Relaxed structures: CuAuO2

In CuAuO2 at 6 GPa, every Au atom was replaced by Sc, Cr or Rh. Each began in the structure of CuAuO2, and the atoms and the lattice relaxed at 6 GPa within its symmetry.

CuAuO2 (R-3m), at 6 GPa, relaxed in PBE (Quantum ESPRESSO):
{"group": "R-3m", "cell": {"a": 2.991, "c": 18.205}, "sites": [["Au", "3a", 0, 0, 0], ["Cu", "3b", 0, 0, 0.5], ["O", "6c", 0, 0, 0.1109]]}

CuAuO2 (R-3m), at 6 GPa, relaxed in MS2 (VASP):
{"group": "R-3m", "cell": {"a": 2.935, "c": 18.083}, "sites": [["Au", "3a", 0, 0, 0], ["Cu", "3b", 0, 0, 0.5], ["O", "6c", 0, 0, 0.1106]]}

CuAuO2 (R-3m), at 6 GPa, relaxed in PBEsol (SIESTA):
{"group": "R-3m", "cell": {"a": 2.937, "c": 18.139}, "sites": [["Au", "3a", 0, 0, 0], ["Cu", "3b", 0, 0, 0.5], ["O", "6c", 0, 0, 0.1108]]}

CuScO2 (R-3m), at 6 GPa, relaxed in MS2 (VASP):
{"group": "R-3m", "cell": {"a": 3.118, "c": 17.54}, "sites": [["Cu", "3b", 0, 0, 0.5], ["O", "6c", 0, 0, 0.1131], ["Sc", "3a", 0, 0, 0]]}

CuScO2 (R-3m), at 6 GPa, relaxed in PBEsol (SIESTA):
{"group": "R-3m", "cell": {"a": 3.117, "c": 17.43}, "sites": [["Cu", "3b", 0, 0, 0.5], ["O", "6c", 0, 0, 0.1115], ["Sc", "3a", 0, 0, 0]]}

CuRhO2 (R-3m), at 6 GPa, relaxed in PBE (Quantum ESPRESSO) (doubtful):
{"group": "R-3m", "cell": {"a": 2.865, "c": 18.079}, "sites": [["Cu", "3b", 0, 0, 0.5], ["O", "6c", 0, 0, 0.1053], ["Rh", "3a", 0, 0, 0]]}

CuRhO2 (R-3m), at 6 GPa, relaxed in MS2 (VASP):
{"group": "R-3m", "cell": {"a": 2.815, "c": 17.991}, "sites": [["Cu", "3b", 0, 0, 0.5], ["O", "6c", 0, 0, 0.1064], ["Rh", "3a", 0, 0, 0]]}

CuRhO2 (R-3m), at 6 GPa, relaxed in PBEsol (SIESTA):
{"group": "R-3m", "cell": {"a": 2.806, "c": 18.055}, "sites": [["Cu", "3b", 0, 0, 0.5], ["O", "6c", 0, 0, 0.1043], ["Rh", "3a", 0, 0, 0]]}
